Relaxed structures: Mg4Ag5Zn

The outermost plane of Mg on both faces of a (110) film of Mg4Ag5Zn was replaced by Al, Cd or In. The film has 40 atoms in its cell. They relaxed, at the in-plane lattice that an earlier step gave it.

A (110) film of Mg4Ag5Zn, about 9 Å thick, relaxed in PBEsol:
40
Lattice="16.0569 0 0 0 4.6196 0 0 0 19.9304" pbc="T T F"
Mg 1.655 2.31 6.396
Mg 4.976 2.31 6.36
Mg 11.081 2.31 6.36
Mg 14.402 2.31 6.396
Zn 8.028 2.31 6.459
Ag 0 0 6.627
Ag 3.316 0 6.617
Ag 6.599 0 6.631
Ag 9.457 0 6.631
Ag 12.741 0 6.617
Ag 0 2.31 8.736
Ag 3.309 2.31 8.73
Ag 12.747 2.31 8.73
Mg 4.927 0 8.845
Mg 11.129 0 8.845
Ag 6.548 2.31 8.765
Ag 9.509 2.31 8.765
Mg 1.658 0 8.86
Zn 8.028 0 8.924
Mg 14.399 0 8.86
Zn 8.028 2.31 11.006
Mg 1.658 2.31 11.07
Mg 4.927 2.31 11.085
Mg 11.129 2.31 11.085
Mg 14.399 2.31 11.07
Ag 0 0 11.195
Ag 3.309 0 11.2
Ag 6.548 0 11.165
Ag 9.509 0 11.165
Ag 12.747 0 11.2
Ag 0 2.31 13.303
Ag 3.316 2.31 13.314
Ag 6.599 2.31 13.3
Ag 9.457 2.31 13.3
Ag 12.741 2.31 13.314
Mg 1.655 0 13.535
Zn 8.028 0 13.471
Mg 14.402 0 13.535
Mg 4.976 0 13.57
Mg 11.081 0 13.57

A (110) film of Mg4Ag5Zn, about 9 Å thick, with Al for the outermost Mg, relaxed in PBEsol:
40
Lattice="16.0569 0 0 0 4.6196 0 0 0 20.2125" pbc="T T F"
Ag 0 0 6.48
Ag 3.229 0 6.582
Ag 12.828 0 6.582
Ag 6.444 0 6.687
Ag 9.613 0 6.687
Al 1.553 2.31 6.72
Zn 8.028 2.31 6.734
Al 14.504 2.31 6.72
Al 4.861 2.31 6.794
Al 11.196 2.31 6.794
Mg 1.589 0 8.852
Mg 4.839 0 8.932
Zn 8.028 0 8.901
Mg 11.218 0 8.932
Mg 14.468 0 8.852
Ag 0 2.31 9.017
Ag 3.182 2.31 8.961
Ag 6.525 2.31 9.026
Ag 9.532 2.31 9.026
Ag 12.875 2.31 8.961
Ag 0 0 11.196
Ag 6.525 0 11.186
Ag 9.532 0 11.186
Ag 3.182 0 11.252
Ag 12.875 0 11.252
Mg 4.839 2.31 11.281
Zn 8.028 2.31 11.311
Mg 11.218 2.31 11.281
Mg 1.589 2.31 11.361
Mg 14.468 2.31 11.361
Al 4.861 0 13.419
Al 11.196 0 13.419
Al 1.553 0 13.493
Zn 8.028 0 13.479
Al 14.504 0 13.493
Ag 6.444 2.31 13.525
Ag 9.613 2.31 13.525
Ag 3.229 2.31 13.63
Ag 12.828 2.31 13.63
Ag 0 2.31 13.732

A (110) film of Mg4Ag5Zn, about 9 Å thick, with Cd for the outermost Mg, relaxed in PBEsol:
40
Lattice="16.0569 0 0 0 4.6196 0 0 0 20.2125" pbc="T T F"
Ag 0 0 6.546
Ag 3.294 0 6.57
Ag 6.591 0 6.58
Ag 9.466 0 6.58
Ag 12.763 0 6.57
Cd 1.642 2.31 6.634
Cd 4.944 2.31 6.627
Cd 11.112 2.31 6.627
Cd 14.415 2.31 6.634
Zn 8.028 2.31 6.714
Mg 1.648 0 8.821
Mg 4.931 0 8.823
Zn 8.028 0 8.823
Mg 11.126 0 8.823
Mg 14.409 0 8.821
Ag 0 2.31 9.124
Ag 3.289 2.31 9.116
Ag 6.574 2.31 9.117
Ag 9.483 2.31 9.117
Ag 12.768 2.31 9.116
Ag 0 0 11.089
Ag 3.289 0 11.097
Ag 6.574 0 11.095
Ag 9.483 0 11.095
Ag 12.768 0 11.097
Mg 1.648 2.31 11.391
Mg 4.931 2.31 11.389
Zn 8.028 2.31 11.39
Mg 11.126 2.31 11.389
Mg 14.409 2.31 11.391
Zn 8.028 0 13.499
Cd 1.642 0 13.578
Cd 4.944 0 13.586
Cd 11.112 0 13.586
Cd 14.415 0 13.578
Ag 3.294 2.31 13.643
Ag 6.591 2.31 13.632
Ag 9.466 2.31 13.632
Ag 12.763 2.31 13.643
Ag 0 2.31 13.667

A (110) film of Mg4Ag5Zn, about 9 Å thick, with In for the outermost Mg, relaxed in PBEsol:
40
Lattice="16.0569 0 0 0 4.6196 0 0 0 20.2125" pbc="T T F"
Ag 6.594 0 6.431
Ag 9.463 0 6.431
In 4.998 2.31 6.41
In 11.059 2.31 6.41
Ag 3.306 0 6.518
Ag 12.751 0 6.518
In 1.666 2.31 6.508
In 14.391 2.31 6.508
Ag 0 0 6.554
Zn 8.028 2.31 6.751
Zn 8.028 0 8.719
Mg 4.962 0 8.799
Mg 11.095 0 8.799
Mg 1.665 0 8.883
Mg 14.392 0 8.883
Ag 0 2.31 9.033
Ag 3.354 2.31 9.033
Ag 12.703 2.31 9.033
Ag 6.579 2.31 9.134
Ag 9.478 2.31 9.134
Ag 6.579 0 11.079
Ag 9.478 0 11.079
Ag 0 0 11.18
Ag 3.354 0 11.18
Ag 12.703 0 11.18
Mg 1.665 2.31 11.329
Mg 14.392 2.31 11.329
Mg 4.962 2.31 11.413
Mg 11.095 2.31 11.413
Zn 8.028 2.31 11.493
Zn 8.028 0 13.461
In 1.666 0 13.705
In 14.391 0 13.705
Ag 0 2.31 13.659
Ag 3.306 2.31 13.695
Ag 12.751 2.31 13.695
In 4.998 0 13.802
In 11.059 0 13.802
Ag 6.594 2.31 13.782
Ag 9.463 2.31 13.782
